Relaxed structures: MoTe2

A second layer was laid on a sheet of MoTe2, in different stackings. The atoms and the in-plane lattice relaxed, and the threefold axis kept the layers from sliding.

A sheet of MoTe2, relaxed in r2SCAN+rVV10 (VASP):
3
Lattice="3.5429 0 0 -1.7714 3.0682 0 0 0 16.6316" pbc="T T F"
Te 0 2.045 6.519
Mo 1.771 1.023 8.316
Te 0 2.045 10.113

A sheet of MoTe2, two layers, parallel, Te over Te, relaxed in r2SCAN+rVV10 (VASP):
6
Lattice="3.5418 0 0 -1.7709 3.0673 0 0 0 23.9229" pbc="T T F"
Te 1.771 1.022 6.232
Mo 0 0 8.029
Te 1.771 1.022 9.828
Te 1.771 1.022 14.095
Mo 0 0 15.894
Te 1.771 1.022 17.691

A sheet of MoTe2, two layers, parallel, Te over Te, relaxed in LDA (GPAW):
6
Lattice="3.4549 0 0 -1.7275 2.9921 0 0 0 23.9229" pbc="T T F"
Te 1.727 0.997 6.278
Mo 0 0 8.069
Te 1.727 0.997 9.862
Te 1.727 0.997 14.06
Mo 0 0 15.853
Te 1.727 0.997 17.645

A sheet of MoTe2, two layers, turned 180°, Te over Mo, relaxed in r2SCAN+rVV10 (VASP):
6
Lattice="3.5439 0 0 -1.7719 3.0691 0 0 0 23.2229" pbc="T T F"
Te 1.772 1.023 6.251
Mo 0 0 8.047
Te 1.772 1.023 9.846
Te 0 0 13.377
Mo 1.772 1.023 15.176
Te 0 0 16.972

A sheet of MoTe2, two layers, turned 180°, Te over Mo, relaxed in LDA (GPAW):
6
Lattice="3.4576 0 0 -1.7288 2.9944 0 0 0 23.2229" pbc="T T F"
Te 1.729 0.998 6.393
Mo 0 0 8.182
Te 1.729 0.998 9.977
Te 0 0 13.246
Mo 1.729 0.998 15.041
Te 0 0 16.83

A sheet of MoTe2, two layers, turned 180°, Te over Te, relaxed in r2SCAN+rVV10 (VASP):
6
Lattice="3.5418 0 0 -1.7709 3.0673 0 0 0 23.9229" pbc="T T F"
Te 1.771 1.022 6.244
Mo 0 0 8.041
Te 1.771 1.022 9.84
Te 1.771 1.022 14.083
Mo 0 2.045 15.882
Te 1.771 1.022 17.679

A sheet of MoTe2, two layers, turned 180°, Te over Te, relaxed in LDA (GPAW):
6
Lattice="3.4551 0 0 -1.7276 2.9922 0 0 0 23.9229" pbc="T T F"
Te 1.728 0.997 6.307
Mo 0 0 8.098
Te 1.728 0.997 9.891
Te 1.728 0.997 14.032
Mo 0 1.995 15.825
Te 1.728 0.997 17.616

A sheet of MoTe2, two layers, turned 180°, Te over a hollow, relaxed in r2SCAN+rVV10 (VASP) (doubtful: two programs disagree under rev-vdW-DF2):
6
Lattice="3.5459 0 0 -1.773 3.0709 0 0 0 23.2229" pbc="T T F"
Te 1.773 1.024 6.162
Mo 0 0 7.958
Te 1.773 1.024 9.755
Te 0 2.047 13.468
Mo 0 0 15.265
Te 0 2.047 17.061

A sheet of MoTe2, two layers, turned 180°, Te over a hollow, relaxed in LDA (GPAW):
6
Lattice="3.4603 0 0 -1.7302 2.9967 0 0 0 23.2229" pbc="T T F"
Te 1.73 0.999 6.262
Mo 0 0 8.052
Te 1.73 0.999 9.842
Te 0 1.998 13.381
Mo 0 0 15.171
Te 0 1.998 16.961
